Sn3HfSSe7 (Cm)

This crystal was modelled from Sn3PtSSe7 (Cm; itself made from SnSe2 by substitution) by replacing Pt by Hf.

Our DFT code relaxed the cell in r2SCAN+rVV10, with our DFT code's soft PAW datasets, plane waves to 500 eV, Gaussian smearing of 0.02 eV. That geometry also served for G0W0@r2SCAN (VASP). A copy was also relaxed with rVV10 (our DFT code).

Computing times, on virtual CPUs of a shared AMD EPYC server
Method | k-points | One run
r2SCAN+rVV10 (our DFT code) | 6×4×6 | 2.3 min on 2 CPUs
rVV10 (our DFT code) | 6×4×6 | 2.3 min on 1 CPU
mBEEF (VASP) | 6×4×6 | not given
r2SCAN+SOC (our DFT code) | 6×4×6 | 5.6 min on 6 CPUs
r2SCANh (VASP) | 4×2×4 | not given
HSE06 (our DFT code) | 4×2×4 | 2.2 min on 2 CPUs
G0W0@r2SCAN (VASP) | 4×2×4 | not given
evGW0@r2SCAN (VASP) | 4×2×4 | not given
One run is the wall time to compute the 12-atom cell from scratch, at fixed geometry with those k-points, plus any analysis of its bands, orbitals and charges, which differs between methods.

The G0W0@r2SCAN gap is rough, as its basis and k-mesh aren't fully converged. The formation energy's elemental references include the S8 molecule.

{"space_group": "Cm (No. 8)", "abc_angstrom": [25.551, 3.783, 6.615], "angles": [90, 103.86, 90], "sites": [["S", "2a", 0.4413, 0, 0.1074], ["Se", "2a", 0.3143, 0, 0.6388], ["Se", "2a", 0.9359, 0, 0.6006], ["Se", "2a", 0.8145, 0, 0.138], ["Se", "2a", 0.5611, 0, 0.909], ["Se", "2a", 0.1866, 0, 0.854], ["Se", "2a", 0.062, 0, 0.3895], ["Se", "2a", 0.6868, 0, 0.354], ["Sn", "2a", 0.5026, 0, 0.5146], ["Sn", "2a", 0.2508, 0, 0.2456], ["Sn", "2a", 0.7503, 0, 0.7469], ["Hf", "2a", 0.9938, 0, 0.0016]]}

At 0 K, rVV10 finds no imaginary vibration at the zone centre.

Method | Band gap (eV) | Formation energy (eV/atom) | Volume per atom (Å³) | Bulk modulus (GPa)
r2SCAN+rVV10 | 0.19 | −0.723 | 25.87 | 32
G0W0@r2SCAN | 0.65 | n/a | n/a | n/a
rVV10 | 0.00 | −0.562 | 26.56 | 32

The self-consistent evGW0@r2SCAN in the program VASP gives a band gap of 0.68 eV.